Crystal record: HfVPd3Te10 (Cm)

The starting structure is that of PdTe2 (P-3m1), with 1/5 of the Pd replaced by Hf and 1/5 of the Pd replaced by V in one ordered arrangement.

Method
We optimised the atoms and lattice with plane-wave rVV10 in the DFT code, keeping the symmetry. We then ran r2SCAN on the result.

Computing times, on virtual CPUs of a shared Intel Xeon (Granite Rapids) server
Method | k-points | One run
rVV10 | 9×9×2 | 4.3 min on 16 CPUs
r2SCAN | 9×9×2 | 5.6 min on 8 CPUs
HSEsol | 5×5×1 | 8.2 min on 12 CPUs
One run is the wall time to compute the 15-atom cell from scratch, at fixed geometry with those k-points, plus any analysis of its bands, orbitals and charges, which differs between methods.

The density of states is a broadened average over interpolated bands, and can be 20% or more from the value at the Fermi level itself. The spins were started parallel, and another order may lie lower. The geometry comes from the rVV10 functional, which tends to make lattice constants too large, by up to about 3%.

Structure
Monoclinic, Cm (No. 8), with a = 13.959 Å, b = 3.952 Å, c = 14.829 Å, β = 91.3°
V 2a (0.7473, 0, 0.4249)
Pd 2a (0.0269, 0, 0.9960), 2a (0.1667, 0, 0.5758), 2a (0.3895, 0, 0.2087)
Te 2a (0.3909, 0, 0.0198), 2a (0.3084, 0, 0.8167), 2a (0.0224, 0, 0.8124), 2a (0.8040, 0, 0.6002), 2a (0.5361, 0, 0.6085), 2a (0.3840, 0, 0.3937), 2a (0.1155, 0, 0.3960), 2a (0.0245, 0, 0.1824), 2a (0.7566, 0, 0.2329), 2a (0.6601, 0, 0.9698)
Hf 2a (0.6672, 0, 0.7623)

Properties
Property | rVV10 | r2SCAN
Formation energy (eV/atom) | −0.324 | n/a
Spin moment per atom (μB) | 0.07 | 0.08
Volume per atom (Å³) | 27.26 | n/a
Density of states within 0.4 eV of E_F (states/eV per atom) | 0.54 | 0.46

It has no band gap in rVV10, and the states at the Fermi level are mainly Te p and V d.